Relaxed structures: Co5Pd

Hydrostatic pressure was applied to Co5Pd. The atoms and the lattice relaxed at each pressure.

Co5Pd (P-3m1), spin-polarized, relaxed in HSE06:
{"group": "P-3m1", "cell": {"a": 2.616, "c": 12.553}, "sites": [["Co", "1a", 0, 0, 0], ["Co", "2d", "1/3", "2/3", 0.1622], ["Co", "2d", "1/3", "2/3", 0.6751], ["Pd", "1b", 0, 0, 0.5]]}

Co5Pd (P-3m1), at 5 GPa, spin-polarized, relaxed in r2SCAN:
{"group": "P-3m1", "cell": {"a": 2.532, "c": 12.276}, "sites": [["Co", "1a", 0, 0, 0], ["Co", "2d", "1/3", "2/3", 0.1625], ["Co", "2d", "1/3", "2/3", 0.6787], ["Pd", "1b", 0, 0, 0.5]]}

Co5Pd (P-3m1), at 5 GPa, spin-polarized, relaxed in PBEsol:
{"group": "P-3m1", "cell": {"a": 2.51, "c": 12.129}, "sites": [["Co", "1a", 0, 0, 0], ["Co", "2d", "1/3", "2/3", 0.1618], ["Co", "2d", "1/3", "2/3", 0.6798], ["Pd", "1b", 0, 0, 0.5]]}

Co5Pd (P-3m1), at 10 GPa, spin-polarized, relaxed in r2SCAN:
{"group": "P-3m1", "cell": {"a": 2.515, "c": 12.185}, "sites": [["Co", "1a", 0, 0, 0], ["Co", "2d", "1/3", "2/3", 0.1625], ["Co", "2d", "1/3", "2/3", 0.6787], ["Pd", "1b", 0, 0, 0.5]]}

Co5Pd (P-3m1), at 10 GPa, spin-polarized, relaxed in PBEsol:
{"group": "P-3m1", "cell": {"a": 2.495, "c": 12.053}, "sites": [["Co", "1a", 0, 0, 0], ["Co", "2d", "1/3", "2/3", 0.1617], ["Co", "2d", "1/3", "2/3", 0.6797], ["Pd", "1b", 0, 0, 0.5]]}

Co5Pd (P-3m1), at 15 GPa, spin-polarized, relaxed in r2SCAN:
{"group": "P-3m1", "cell": {"a": 2.5, "c": 12.104}, "sites": [["Co", "1a", 0, 0, 0], ["Co", "2d", "1/3", "2/3", 0.1624], ["Co", "2d", "1/3", "2/3", 0.6788], ["Pd", "1b", 0, 0, 0.5]]}

Co5Pd (P-3m1), at 15 GPa, spin-polarized, relaxed in PBEsol:
{"group": "P-3m1", "cell": {"a": 2.481, "c": 11.982}, "sites": [["Co", "1a", 0, 0, 0], ["Co", "2d", "1/3", "2/3", 0.1617], ["Co", "2d", "1/3", "2/3", 0.6796], ["Pd", "1b", 0, 0, 0.5]]}

Co5Pd (P-3m1), at 15 GPa, spin-polarized, relaxed in HSE06:
{"group": "P-3m1", "cell": {"a": 2.531, "c": 12.329}, "sites": [["Co", "1a", 0, 0, 0], ["Co", "2d", "1/3", "2/3", 0.1617], ["Co", "2d", "1/3", "2/3", 0.6757], ["Pd", "1b", 0, 0, 0.5]]}
